CrPd5Ru3 (Imm2)

CrPd5Ru3 was derived from CrNi8 (I4/mmm) by replacing Ni by Ru, then replacing 62.5% of the Ru by Pd in an ordered pattern.

The geometry is from PBEsol (VASP, 500 eV cutoff) under symmetry constraints. Single-point runs followed with MS-B86bl (VASP). Values from the machine-learned potential MACE-MPA-0 follow a separate relaxation.

Computing times, on virtual CPUs of a shared Intel Xeon server
Method | k-points | One run
PBEsol (VASP) | 9×9×9 | not given
r2SCAN (GPAW) | 9×9×9 | 22 min on 8 CPUs
MS-B86bl (VASP) | 9×9×9 | not given
MACE-MPA-0 | n/a | under 1 s on 1 CPU
One run is the wall time to compute the 9-atom cell from scratch, at fixed geometry with those k-points, plus any analysis of its bands, orbitals and charges, which differs between methods.

The properties listed below are for a state with no moment on Cr. MS-B86bl is a meta-GGA “made simple”, meant for molecules on metals. The density of states is a broadened average over interpolated bands, and can be 20% or more from the value at the Fermi level itself. A review of the runs doubts the formation energy from r2SCAN (GPAW) and MS-B86bl (VASP), as a missing or small moment may come from starting with too little spin, or none.

The crystal is orthorhombic (Imm2). Its primitive cell in fractional coordinates:
a, b, c = 6.026, 6.026, 6.026 Å; α, β, γ = 95.65°, 95.58°, 143.53°
Cr 0.0115 0 0.0115
Pd 0.3344 0.3376 0.672
Pd 0.3344 0.6624 0.9968
Pd 0.0032 0.33 0.3332
Pd 0.0032 0.67 0.6733
Pd 0.3291 0 0.3291
Ru 0.656 0.6572 0.3132
Ru 0.656 0.3428 0.9988
Ru 0.6722 0 0.6722

At 0 K, MACE-MPA-0 finds no imaginary vibration in a supercell of 72 atoms. In PBEsol it is unstable against its elements.

Formation energy (eV/atom): PBEsol gives 0.121, MACE-MPA-0 gives 0.149
Volume per atom (Å³): PBEsol gives 13.72, MACE-MPA-0 gives 14.52
Bulk modulus (GPa): MACE-MPA-0 gives 179
Density of states within 0.4 eV of E_F (states/eV per atom): PBEsol gives 1.08, MS-B86bl gives 0.99

It has no band gap in PBEsol, and the states at the Fermi level are mainly Ru d and Pd d.